Trigonal CaCd2PSb from first principles

This crystal was modelled from SrCd2PSb (P3m1; itself made from SrCd2P2 by substitution) by replacing Sr by Ca.

How was it computed?
Structure relaxed by PBEsol in the program VASP. Relaxed separately: the machine-learned potential MACE-MPA-0.

Computing times, on virtual CPUs of a shared server
Method | k-points | One run
PBEsol (VASP) | 10×10×5 | 98 s on 1 CPU
MACE-MPA-0 | n/a | under 1 s on 1 CPU
One run is the wall time to compute the 5-atom cell from scratch, at fixed geometry with those k-points, plus any analysis of its bands, orbitals and charges, which differs between methods.

The formation energy's elemental references include orthorhombic P.

Where are the atoms?
{"space_group": "P3m1 (No. 156)", "abc_angstrom": [4.446, 4.446, 7.238], "angles": [90, 90, 120], "sites": [["P", "1a", 0, 0, 0.7608], ["Ca", "1c", 0.6667, 0.3333, 0.9764], ["Cd", "1a", 0, 0, 0.3854], ["Cd", "1b", 0.3333, 0.6667, 0.6451], ["Sb", "1b", 0.3333, 0.6667, 0.2324]]}

What is known of its stability?
At 0 K, MACE-MPA-0 finds no imaginary vibration in a supercell of 40 atoms.

What does the calculation predict?
Formation energy (eV/atom): PBEsol gives −0.483, MACE-MPA-0 gives −0.492
Volume per atom (Å³): PBEsol gives 24.78, MACE-MPA-0 gives 26.24
Bulk modulus (GPa): MACE-MPA-0 gives 42

It has no band gap in PBEsol.